Relaxed structures: TaS2

In a sheet of TaS2, one S atom in 24 was replaced by Cl or Se. All runs used one cell of 36 atoms, in which the atoms and the in-plane lattice relaxed.

Cl substituting for S in a sheet of TaS2, 1 in 24, relaxed in r2SCAN (VASP):
36
Lattice="0 11.7902 0 -10.2106 -5.8951 0 0 0 16.088" pbc="T T F"
S -6.669 -1.885 6.535
S -3.399 -1.941 6.472
S -8.527 0.966 6.472
S -5.082 0.975 6.472
S -6.812 3.954 6.472
S -3.542 4.01 6.535
S -5.128 6.87 6.472
S -1.684 6.861 6.472
S 0 9.665 6.535
S -8.535 -4.898 6.688
S -1.676 0.997 6.688
S 0 3.9 6.688
Ta -8.22 -2.781 7.962
Ta -1.991 3.115 7.962
Ta 0 11.456 7.962
Ta -3.525 -0.07 8.051
Ta -6.835 0.233 8.065
Ta -5.293 2.807 8.065
Ta -8.293 2.855 8.065
Ta -6.685 5.825 8.051
Ta 0 6.036 8.051
Ta -3.376 6.128 8.065
Ta -4.917 8.702 8.065
Ta -1.917 8.75 8.065
Cl 0 1.965 9.442
S -8.51 -0.961 9.524
S -5.149 -1.008 9.508
S -1.721 -0.992 9.524
S -3.421 1.953 9.524
S -8.49 4.903 9.524
S -5.061 4.887 9.508
S -1.7 4.934 9.524
S -6.789 7.848 9.524
S 0 7.911 9.508
S -6.807 1.965 9.765
S -3.404 7.86 9.765

Se substituting for S in a sheet of TaS2, 1 in 24, relaxed in r2SCAN (VASP):
36
Lattice="0 11.74 0 -10.1672 -5.87 0 0 0 16.088" pbc="T T F"
S -8.476 -4.89 6.548
S -6.794 -1.966 6.525
S -3.402 -1.958 6.52
S -8.478 0.991 6.52
S -5.091 0.968 6.52
S -1.692 0.98 6.548
S -6.765 3.912 6.52
S -3.373 3.904 6.525
S 0 3.91 6.548
S -5.076 6.838 6.52
S -1.689 6.861 6.52
S 0 9.802 6.525
Ta -6.815 -0.012 8.03
Ta -3.409 -0.011 8.036
Ta -5.055 2.91 8.03
Ta -8.465 2.973 8.03
Ta -6.759 5.859 8.036
Ta -3.353 5.858 8.03
Ta 0 5.893 8.036
Ta -5.113 8.78 8.03
Ta -1.702 8.843 8.03
Ta -8.481 -2.94 8.057
Ta 0 0.01 8.057
Ta -1.686 2.93 8.057
S -5.096 -0.986 9.534
S -6.778 1.957 9.529
S -5.071 4.884 9.534
S -3.389 7.827 9.529
S 0 7.841 9.534
S -8.476 -0.964 9.556
S -1.709 -0.983 9.556
S -3.4 1.946 9.556
S -8.458 4.887 9.556
S -1.691 4.906 9.556
S -6.767 7.816 9.556
Se 0 1.957 9.775
